Crystal record: TaRhNi2 (P4/mmm)

The starting structure is a calculated one from the Alexandria database (agm002377520).

Our DFT code relaxed the cell in r2SCAN, with our DFT code's soft PAW datasets, plane waves to 500 eV, Gaussian smearing of 0.1 eV. A copy was also relaxed with the hybrid HSE06 (our DFT code), PBEsol (our DFT code) and the machine-learned potential PET-OMat-S.

Computing times, on virtual CPUs of a shared AMD EPYC server
Method | k-points | One run
r2SCAN (our DFT code) | 10×10×10 | 49 s on 1 CPU
r2SCAN (VASP) | 10×10×10 | not given
PBEsol (our DFT code) | 10×10×10 | 23 s on 1 CPU
r2SCAN+SOC (VASP) | 10×10×10 | not given
v2-sregTM (VASP) | 10×10×10 | not given
r2SCAN+rVV10 (our DFT code) | 10×10×10 | 20 s on 1 CPU
HSE06 (our DFT code) | 8×8×8 | 56 s on 2 CPUs
RPA@PBEsol (VASP) | n/a | not given
PET-OMat-S | n/a | under 1 s on 1 CPU
One run is the wall time to compute the 4-atom cell from scratch, at fixed geometry with those k-points, plus any analysis of its bands, orbitals and charges, which differs between methods. The RPA's time for a cell covers about twenty starts of its program, on the primitive cell and several k-meshes, which count as one run.

The properties listed below are for a state with no moment on Ni. The Fermi velocity is from interpolated bands, which at times puts it 10 to 20% too low. HSE06 tends to make a metal's bands too wide and its moments too large, so a GGA is often nearer to measurement. The density of states is a broadened average over interpolated bands, and can be 20% or more from the value at the Fermi level itself.

The crystal is tetragonal (P4/mmm). Its primitive cell in extended XYZ format, in Å:
4
Lattice="3.6944 0 0 0 3.6944 0 0 0 3.7711" pbc="T T T"
Ni 0 1.847 1.886
Ni 1.847 0 1.886
Rh 1.847 1.847 0
Ta 0 0 0

At 0 K, PBEsol finds no imaginary vibration at the zone centre. The RPA's numerical error is about 5 meV per atom in a crystal with a clear gap and 15 in one without, or at times three times that, so it doesn't resolve smaller differences. Its formation energies count from magnetic elements whose own energies can be 0.1 to 0.2 eV per atom off. In RPA@PBEsol (VASP), at the r2SCAN geometry and so with some strain energy, this crystal's formation energy from the elements is −0.436 eV/atom.

Property | Method and value
Formation energy (eV/atom) | r2SCAN gives −0.445, HSE06 gives −0.479, PBEsol gives −0.467, PET-OMat-S gives −0.443
Volume per atom (Å³) | r2SCAN gives 12.87, HSE06 gives 12.77, PBEsol gives 12.73, PET-OMat-S gives 13.21
Bulk modulus (GPa) | r2SCAN gives 255, HSE06 gives 257, PBEsol gives 260, PET-OMat-S gives 224
Density of states at E_F (states/eV per atom) | r2SCAN gives 0.24, HSE06 gives 0.17, PBEsol gives 0.30
Shear modulus (GPa) | r2SCAN gives 125, HSE06 gives 124, PBEsol gives 129, PET-OMat-S gives 100
Debye temperature from elasticity (K) | r2SCAN gives 441, HSE06 gives 438, PBEsol gives 446, PET-OMat-S gives 396
Highest phonon at Γ (cm⁻¹) | HSE06 gives 258, PBEsol gives 257, PET-OMat-S gives 244
Mean Fermi velocity (10⁵ m/s) | r2SCAN gives 3.2, HSE06 gives 4.3, PBEsol gives 2.7

It has no band gap in r2SCAN, and the states at the Fermi level are mainly Ta d and Ni d. It has none in HSE06 either.